Relaxed structures: Ca4PBiO

One point defect at a time was put into Ca4PBiO: O vacancy; P vacancy; P interstitial. The perfect cell has 35 atoms. Its lattice was held, and the atoms relaxed.

A neutral O vacancy in Ca4PBiO (I4mm), 35-atom cell, relaxed in PBE:
{"group": "I4", "cell": {"a": 10.302, "c": 16.338}, "sites": [["Bi", "2a", 0, 0, 0.34], ["Bi", "8c", 0.101, 0.6975, 0.841], ["Ca", "2a", 0, 0, 0.5326], ["Ca", "2a", 0, 0, 0.8865], ["Ca", "4b", 0, 0.5, 0.1901], ["Ca", "8c", 0.0986, 0.2, 0.192], ["Ca", "8c", 0.0999, 0.6989, 0.3931], ["Ca", "8c", 0.1025, 0.2046, 0.6944], ["Ca", "8c", 0.1034, 0.7035, 0.0366], ["O", "8c", 0.0998, 0.7005, 0.1768], ["P", "2a", 0, 0, 0.0674], ["P", "8c", 0.0993, 0.7046, 0.5702]]}

A neutral P vacancy in Ca4PBiO (I4mm), 35-atom cell, spin-polarized, relaxed in PBE:
{"group": "I4", "cell": {"a": 10.302, "c": 16.338}, "sites": [["Bi", "2a", 0, 0, 0.3361], ["Bi", "8c", 0.0993, 0.7004, 0.8411], ["Ca", "2a", 0, 0, 0.5367], ["Ca", "2a", 0, 0, 0.9055], ["Ca", "4b", 0, 0.5, 0.1949], ["Ca", "8c", 0.0994, 0.1983, 0.6942], ["Ca", "8c", 0.1016, 0.2038, 0.1895], ["Ca", "8c", 0.1038, 0.7011, 0.3914], ["Ca", "8c", 0.1091, 0.6785, 0.0363], ["O", "2a", 0, 0, 0.6767], ["O", "8c", 0.1003, 0.7005, 0.1756], ["P", "8c", 0.0977, 0.7013, 0.5686]]}

A neutral P interstitial in Ca4PBiO (I4mm), 35-atom cell, spin-polarized, relaxed in PBE:
36
Lattice="4.6072 9.2145 0 9.2145 -4.6072 0 2.3036 -6.9108 -8.1689" pbc="T T T"
Ca 9.015 -6.902 -8.079
Ca 6.862 -4.596 -8.096
Ca 4.71 -2.291 -8.079
Ca 13.773 -2.293 -8.059
Ca 6.906 0.026 -8.106
Ca 11.425 -0.005 -8.106
Ca 4.517 -6.871 -8.046
Ca 9.208 -2.322 -8.046
O 9.166 0.011 -7.85
O 9.097 -9.227 -7.814
O 4.593 -4.605 -7.807
O 9.132 -4.588 -7.807
O 13.842 -4.573 -7.814
Ca 11.448 -9.062 -7.708
Ca 11.491 -4.737 -7.709
P 6.755 -6.94 -5.994
P 6.97 -2.253 -5.994
P 11.432 -2.288 -5.977
P 6.9 2.31 -5.978
P 10.386 -6.914 -5.634
P 3.338 -2.279 -5.635
Ca 4.792 -4.747 -5.471
Ca 8.934 -4.445 -5.47
Ca 13.44 -0.1 -5.491
Ca 9.166 0.011 -5.517
Ca 4.892 0.121 -5.491
Ca 2.255 -2.292 -3.052
Ca 6.835 -2.275 -3.052
Ca 11.408 -2.333 -3.067
Ca 11.498 2.296 -3.052
Ca 6.924 2.355 -3.068
Bi 9.137 -4.54 -2.257
Bi 4.538 0.047 -2.309
Bi 4.58 4.582 -2.309
Bi 9.195 4.562 -2.257
Bi 9.166 0.011 -2.187
